Relaxed structures: SnGe

Biaxial strain was applied to SnGe in the (001) plane. Positive strain is tensile. The atoms and the rest of the lattice relaxed, so that the only stress is the imposed one.

SnGe (I212121), relaxed in PBEsol (GPAW):
{"group": "I2_12_12_1", "cell": {"a": 6.106, "b": 6.11, "c": 12.208}, "sites": [["Ge", "4b", 0.25, 0.0228, 0.5], ["Ge", "4c", 0, 0.25, 0.3838], ["Sn", "4a", 0.226, 0.5, 0.25], ["Sn", "4c", 0, 0.25, 0.8828]]}

SnGe (I212121), -0.8% biaxial strain in the (001) plane, relaxed in PBEsol (GPAW):
{"group": "I2_12_12_1", "cell": {"a": 6.057, "b": 6.061, "c": 12.3}, "sites": [["Ge", "4b", 0.25, 0.0229, 0.5], ["Ge", "4c", 0, 0.25, 0.3838], ["Sn", "4a", 0.2259, 0.5, 0.25], ["Sn", "4c", 0, 0.25, 0.8828]]}

SnGe (I212121), -1.6% biaxial strain in the (001) plane, relaxed in PBEsol (GPAW):
{"group": "I2_12_12_1", "cell": {"a": 6.008, "b": 6.012, "c": 12.389}, "sites": [["Ge", "4b", 0.25, 0.0231, 0.5], ["Ge", "4c", 0, 0.25, 0.3838], ["Sn", "4a", 0.2258, 0.5, 0.25], ["Sn", "4c", 0, 0.25, 0.8829]]}

SnGe (I212121), -2.4% biaxial strain in the (001) plane, relaxed in PBEsol (GPAW):
{"group": "I2_12_12_1", "cell": {"a": 5.959, "b": 5.963, "c": 12.478}, "sites": [["Ge", "4b", 0.25, 0.0232, 0.5], ["Ge", "4c", 0, 0.25, 0.3838], ["Sn", "4a", 0.2257, 0.5, 0.25], ["Sn", "4c", 0, 0.25, 0.8829]]}

SnGe (I212121), -2.4% biaxial strain in the (001) plane, other dimensions held, relaxed in PBEsol (GPAW):
{"group": "I2_12_12_1", "cell": {"a": 5.959, "b": 5.963, "c": 12.208}, "sites": [["Ge", "4b", 0.25, 0.0232, 0.5], ["Ge", "4c", 0, 0.25, 0.384], ["Sn", "4a", 0.2254, 0.5, 0.25], ["Sn", "4c", 0, 0.25, 0.883]]}
